Relaxed structures: ZrTiTe4

In ZrTiTe4, one Ti atom in 4 was replaced by Li or Co. All runs used one cell of 24 atoms, in which the atoms and the lattice relaxed.

Li substituting for Ti in ZrTiTe4 (P2/m), 1 in 4, relaxed in r2SCAN+rVV10:
{"group": "C2/m", "cell": {"a": 13.129, "b": 15.695, "c": 9.423, "beta": 134.08}, "sites": [["Li", "2c", 0, 0, 0.5], ["Te", "4i", 0.0292, 0.5, 0.8247], ["Te", "4i", 0.0321, 0, 0.8401], ["Te", "8j", 0.0281, 0.2508, 0.8225], ["Te", "8j", 0.205, 0.3762, 0.6541], ["Te", "8j", 0.2113, 0.1328, 0.6623], ["Ti", "2d", 0, 0.5, 0.5], ["Ti", "4h", 0, 0.2501, 0.5], ["Zr", "8j", 0.2454, 0.124, 0.9917]]}

Li substituting for Ti in ZrTiTe4 (P2/m), 1 in 4, relaxed in rVV10:
{"group": "C2/m", "cell": {"a": 13.196, "b": 15.856, "c": 9.498, "beta": 133.91}, "sites": [["Li", "2d", 0, 0.5, 0.5], ["Te", "4i", 0.0283, 0, 0.8253], ["Te", "4i", 0.0306, 0.5, 0.8397], ["Te", "8j", 0.0269, 0.2493, 0.8228], ["Te", "8j", 0.2061, 0.124, 0.6541], ["Te", "8j", 0.2124, 0.368, 0.6622], ["Ti", "2c", 0, 0, 0.5], ["Ti", "4h", 0, 0.25, 0.5], ["Zr", "8j", 0.2454, 0.3759, 0.9916]]}

Co substituting for Ti in ZrTiTe4 (P2/m), 1 in 4, relaxed in r2SCAN+rVV10:
{"group": "C2/m", "cell": {"a": 13.276, "b": 15.542, "c": 9.398, "beta": 134.64}, "sites": [["Co", "2d", 0, 0.5, 0.5], ["Te", "4i", 0.2047, 0.5, 0.174], ["Te", "4i", 0.2176, 0, 0.1951], ["Te", "8j", 0.0494, 0.1247, 0.3423], ["Te", "8j", 0.0495, 0.38, 0.3542], ["Te", "8j", 0.2046, 0.2513, 0.1766], ["Ti", "2c", 0, 0, 0.5], ["Ti", "4h", 0, 0.2481, 0.5], ["Zr", "8j", 0.2472, 0.3756, 0.9926]]}

Co substituting for Ti in ZrTiTe4 (P2/m), 1 in 4, relaxed in rVV10:
{"group": "C2/m", "cell": {"a": 13.312, "b": 15.684, "c": 9.454, "beta": 134.43}, "sites": [["Co", "2d", 0, 0.5, 0.5], ["Te", "4i", 0.2027, 0.5, 0.1733], ["Te", "4i", 0.2143, 0, 0.1937], ["Te", "8j", 0.0504, 0.1245, 0.3413], ["Te", "8j", 0.0514, 0.3791, 0.3537], ["Te", "8j", 0.2026, 0.2515, 0.1763], ["Ti", "2c", 0, 0, 0.5], ["Ti", "4h", 0, 0.2469, 0.5], ["Zr", "8j", 0.2463, 0.3757, 0.9909]]}
